Crystal record: Ba2Ag2SO3 (Fmmm)

Ba2Ag2SO3 was built from SrAgO2 (P4/mmm) by replacing Sr by Ba, then replacing 25% of the O by S in an ordered pattern.

The DFT code relaxed the cell in r2SCAN, with the DFT code's soft PAW datasets, plane waves to 500 eV, Gaussian smearing of 0.1 eV. A copy was also relaxed with the hybrid HSE06 and PBEsol.

Computing times, on virtual CPUs of a shared AMD EPYC server
Method | k-points | One run
r2SCAN | 9×9×9 | 2.1 min on 1 CPU
PBEsol | 9×9×9 | 74 s on 1 CPU
r2SCAN (second run) | 9×9×9 | 2.1 min on 2 CPUs
HSE06 | 7×7×7 | 57 s on 8 CPUs
HSEsol | 7×7×7 | 50 s on 6 CPUs
One run is the wall time to compute the 8-atom cell from scratch, at fixed geometry with those k-points, plus any analysis of its bands, orbitals and charges, which differs between methods.

A machine-learned potential finds that this structure, once disturbed, distorts and gains at least 91 meV per atom. The formation energy's elemental references include the S8 molecule. HSE06 tends to make a metal's bands too wide and its moments too large, so a GGA is often nearer to measurement. The density of states is a broadened average over interpolated bands, and can be 20% or more from the value at the Fermi level itself.

Property | r2SCAN | HSE06 | PBEsol
Formation energy (eV/atom) | −1.397 | −1.171 | −1.283
Volume per atom (Å³) | 19.34 | 19.32 | 18.73
Bulk modulus (GPa) | n/a | 74 | 78
Density of states within 0.4 eV of E_F (states/eV per atom) | 0.27 | 0.15 | 0.36
Shear modulus (GPa) | n/a | 33 | 34

It has no band gap in r2SCAN, and the states at the Fermi level are mainly O p, Ag d and S p. It has none in HSE06 or HSEsol either.

At 0 K, r2SCAN finds it unstable, with imaginary vibration at the zone centre (down to 64i cm⁻¹).

The crystal is orthorhombic (Fmmm). Its primitive cell in JSON:
{"lattice_angstrom": [[4.5034, 0.0, 3.8715], [0.0, 4.4368, 3.8715], [-4.5034, 0.0, 3.8715]], "species": ["S", "O", "O", "O", "Ba", "Ba", "Ag", "Ag"], "fractional": [[0.75, 0.5, 0.75], [0.25, 0.5, 0.25], [0.25, 0.0, 0.75], [0.75, 0.0, 0.25], [0.25, 0.5, 0.75], [0.75, 0.5, 0.25], [0.015, 0.97, 0.015], [0.485, 0.03, 0.485]]}